Relaxed structures: HfZrTiN3

The Zr and Hf atoms of HfZrTiN3 were arranged in different patterns on the sites that they share. All patterns used one cell of 12 atoms with 4 of these sites, and the atoms and the lattice relaxed.

HfZrTiN3 (P-3m1), P-3m1 order with 0% unlike pairs, relaxed in PBEsol (VASP):
{"group": "P-3m1", "cell": {"a": 3.139, "c": 15.251}, "sites": [["Hf", "2d", "1/3", "2/3", 0.9133], ["N", "1a", 0, 0, 0], ["N", "1b", 0, 0, 0.5], ["N", "2d", "1/3", "2/3", 0.1694], ["N", "2d", "1/3", "2/3", 0.6757], ["Ti", "2c", 0, 0, 0.2488], ["Zr", "2d", "1/3", "2/3", 0.4115]]}
